Relaxed structures: Pd2Se3

Films of Pd2Se3 with (010) faces were cut to different thicknesses. Each has the bulk's composition, and bare surfaces. The in-plane lattice was held at the bulk's, and all atoms relaxed.

Pd2Se3 (Pbcn), relaxed in r2SCAN:
{"group": "Pbcn", "cell": {"a": 9.062, "b": 6.553, "c": 6.648}, "sites": [["Pd", "8d", 0.1049, 0.2466, 0.0353], ["Se", "4c", 0, 0.4537, 0.75], ["Se", "8d", 0.1548, 0.1074, 0.3926]]}

Pd2Se3 (Pbcn), relaxed in PBEsol:
{"group": "Pbcn", "cell": {"a": 8.933, "b": 6.505, "c": 6.586}, "sites": [["Pd", "8d", 0.1066, 0.2467, 0.0338], ["Se", "4c", 0, 0.4565, 0.75], ["Se", "8d", 0.1544, 0.1068, 0.3904]]}

The (010) surface of Pd2Se3 (Pbcn), 6.5 Å film, relaxed in r2SCAN:
20
Lattice="6.6483 0 0 0 9.0623 0 0 0 18.9478" pbc="T T F"
Se 4.986 4.531 6.622
Se 5.833 1.523 6.94
Se 4.139 7.539 6.94
Pd 3.679 0.877 7.915
Pd 6.294 8.185 7.915
Pd 0.051 3.609 8.069
Pd 3.273 5.454 8.069
Se 2.54 3.113 8.505
Se 0.784 5.949 8.505
Se 1.662 0 8.961
Se 4.986 0 9.986
Se 5.865 3.113 10.443
Se 4.108 5.949 10.443
Pd 3.375 3.609 10.879
Pd 6.597 5.454 10.879
Pd 0.354 0.877 11.033
Pd 2.97 8.185 11.033
Se 2.509 1.523 12.008
Se 0.815 7.539 12.008
Se 1.662 4.531 12.326

The (010) surface of Pd2Se3 (Pbcn), 6.5 Å film, relaxed in PBEsol:
20
Lattice="6.5857 0 0 0 8.9333 0 0 0 18.9478" pbc="T T F"
Se 4.939 4.467 6.668
Se 5.793 1.502 6.946
Se 4.085 7.431 6.946
Pd 3.65 0.86 7.915
Pd 6.228 8.074 7.915
Pd 0.061 3.542 8.099
Pd 3.232 5.391 8.099
Se 2.515 3.051 8.51
Se 0.778 5.883 8.51
Se 1.646 0 8.963
Se 4.939 0 9.985
Se 5.808 3.051 10.437
Se 4.071 5.883 10.437
Pd 3.353 3.542 10.849
Pd 6.525 5.391 10.849
Pd 0.357 0.86 11.032
Pd 2.935 8.074 11.032
Se 2.5 1.502 12.002
Se 0.793 7.431 12.002
Se 1.646 4.467 12.28

The (010) surface of Pd2Se3 (Pbcn), 9.8 Å film, relaxed in r2SCAN:
30
Lattice="6.6483 0 0 0 9.0623 0 0 0 22.1983" pbc="T T F"
Se 4.986 4.531 6.494
Se 5.805 1.391 6.943
Se 4.168 7.671 6.943
Pd 0.072 3.575 7.878
Pd 3.253 5.488 7.878
Pd 3.59 0.894 7.968
Pd 6.383 8.169 7.968
Se 2.592 3.149 8.584
Se 0.733 5.913 8.584
Se 1.662 0 9.234
Se 4.986 0 10.036
Se 5.98 3.072 10.203
Se 3.993 5.99 10.203
Pd 3.582 3.586 10.929
Pd 6.391 5.477 10.929
Pd 0.258 0.945 11.27
Pd 3.067 8.117 11.27
Se 2.656 1.459 11.996
Se 0.668 7.603 11.996
Se 1.662 4.531 12.162
Se 4.986 4.531 12.964
Se 5.916 1.382 13.615
Se 4.057 7.68 13.615
Pd 0.266 3.638 14.23
Pd 3.059 5.425 14.23
Pd 3.396 0.956 14.321
Pd 6.577 8.106 14.321
Se 2.48 3.14 15.255
Se 0.844 5.922 15.255
Se 1.662 0 15.704

The (010) surface of Pd2Se3 (Pbcn), 9.8 Å film, relaxed in PBEsol:
30
Lattice="6.5857 0 0 0 8.9333 0 0 0 22.1983" pbc="T T F"
Se 4.939 4.467 6.534
Se 5.741 1.383 6.968
Se 4.138 7.551 6.968
Pd 0.085 3.521 7.911
Pd 3.208 5.412 7.911
Pd 3.554 0.882 7.996
Pd 6.325 8.051 7.996
Se 2.545 3.095 8.605
Se 0.748 5.838 8.605
Se 1.646 0 9.267
Se 4.939 0 10.02
Se 5.914 3.034 10.211
Se 3.965 5.899 10.211
Pd 3.537 3.512 10.925
Pd 6.341 5.421 10.925
Pd 0.244 0.954 11.273
Pd 3.049 7.979 11.273
Se 2.621 1.432 11.987
Se 0.672 7.501 11.987
Se 1.646 4.467 12.178
Se 4.939 4.467 12.931
Se 5.838 1.371 13.593
Se 4.041 7.562 13.593
Pd 0.261 3.585 14.203
Pd 3.032 5.348 14.203
Pd 3.378 0.945 14.287
Pd 6.501 7.988 14.287
Se 2.448 3.084 15.231
Se 0.845 5.849 15.231
Se 1.646 0 15.665

The (010) surface of Pd2Se3 (Pbcn), 13.0 Å film, relaxed in r2SCAN:
40
Lattice="6.6483 0 0 0 9.0623 0 0 0 25.4489" pbc="T T F"
Se 4.986 4.531 6.508
Se 5.801 1.44 6.922
Se 4.172 7.623 6.922
Pd 3.605 0.899 7.934
Pd 0.095 3.613 7.892
Pd 3.229 5.449 7.892
Pd 6.367 8.163 7.934
Se 2.544 3.131 8.611
Se 0.78 5.931 8.611
Se 1.662 0 9.14
Se 4.986 0 9.937
Se 5.941 3.124 10.202
Se 4.031 5.938 10.202
Pd 3.513 3.605 11.013
Pd 6.459 5.458 11.013
Pd 0.291 0.972 11.152
Pd 3.033 8.091 11.152
Se 2.673 1.434 12.015
Se 0.651 7.628 12.015
Se 1.662 4.531 12.49
Se 4.986 4.531 12.959
Se 5.997 1.434 13.434
Se 3.975 7.628 13.434
Pd 3.615 0.972 14.297
Pd 6.357 8.091 14.297
Pd 0.189 3.605 14.436
Pd 3.135 5.458 14.436
Se 2.617 3.124 15.247
Se 0.707 5.938 15.247
Se 1.662 0 15.512
Se 4.986 0 16.309
Se 5.868 3.131 16.838
Se 4.105 5.931 16.838
Pd 0.281 0.899 17.515
Pd 3.043 8.163 17.515
Pd 3.419 3.613 17.556
Pd 6.553 5.449 17.556
Se 2.477 1.44 18.527
Se 0.848 7.623 18.527
Se 1.662 4.531 18.941

The (010) surface of Pd2Se3 (Pbcn), 13.0 Å film, relaxed in PBEsol:
40
Lattice="6.5857 0 0 0 8.9333 0 0 0 25.4489" pbc="T T F"
Se 4.939 4.467 6.546
Se 5.73 1.435 6.954
Se 4.148 7.498 6.954
Pd 0.101 3.564 7.933
Pd 3.192 5.369 7.933
Pd 3.571 0.888 7.974
Pd 6.308 8.045 7.974
Se 2.503 3.078 8.653
Se 0.79 5.856 8.653
Se 1.646 0 9.182
Se 4.939 0 9.947
Se 5.864 3.08 10.219
Se 4.014 5.853 10.219
Pd 3.46 3.54 11.016
Pd 6.418 5.393 11.016
Pd 0.284 0.977 11.164
Pd 3.008 7.956 11.164
Se 2.637 1.41 12.019
Se 0.656 7.524 12.019
Se 1.646 4.467 12.516
Se 4.939 4.467 12.933
Se 5.929 1.41 13.43
Se 3.949 7.524 13.43
Pd 3.577 0.977 14.285
Pd 6.301 7.956 14.285
Pd 0.168 3.54 14.433
Pd 3.125 5.393 14.433
Se 2.572 3.08 15.23
Se 0.721 5.853 15.23
Se 1.646 0 15.502
Se 4.939 0 16.267
Se 5.796 3.078 16.796
Se 4.083 5.856 16.796
Pd 0.278 0.888 17.475
Pd 3.394 3.564 17.516
Pd 6.485 5.369 17.516
Pd 3.015 8.045 17.475
Se 2.438 1.435 18.495
Se 0.855 7.498 18.495
Se 1.646 4.467 18.903
